Relaxed structures: Zr3Au

One point defect at a time was put into Zr3Au: Au-on-Zr antisite; Au vacancy. The perfect cell has 32 atoms. Its lattice was held, and the atoms relaxed.

A neutral Au-on-Zr antisite in Zr3Au (Pm-3n), 32-atom cell, relaxed in r2SCAN (VASP):
{"group": "I-4m2", "cell": {"a": 11.021, "c": 11.021}, "sites": [["Au", "2d", 0, 0.5, 0.75], ["Au", "8i", 0, 0.2462, 0.8788], ["Au", "8i", 0, 0.2503, 0.3766], ["Zr", "2a", 0, 0, 0], ["Zr", "2b", 0, 0, 0.5], ["Zr", "2c", 0, 0.5, 0.25], ["Zr", "4e", 0, 0, 0.2525], ["Zr", "4f", 0, 0.5, 0.5041], ["Zr", "16j", 0.1249, 0.2533, 0.6266], ["Zr", "16j", 0.1256, 0.2524, 0.1266]]}

A neutral Au vacancy in Zr3Au (Pm-3n), 32-atom cell, relaxed in r2SCAN (VASP):
{"group": "Im-3", "cell": {"a": 11.021}, "sites": [["Au", "6b", 0, 0, 0.5], ["Au", "8c", 0.25, 0.25, 0.25], ["Zr", "24g", 0, 0.2503, 0.3743], ["Zr", "24g", 0, 0.2537, 0.1263]]}

A neutral Au vacancy in Zr3Au (Pm-3n), 32-atom cell, relaxed in PBEsol (VASP):
{"group": "Im-3", "cell": {"a": 10.9}, "sites": [["Au", "6b", 0, 0, 0.5], ["Au", "8c", 0.25, 0.25, 0.25], ["Zr", "24g", 0, 0.2505, 0.3745], ["Zr", "24g", 0, 0.2529, 0.1261]]}
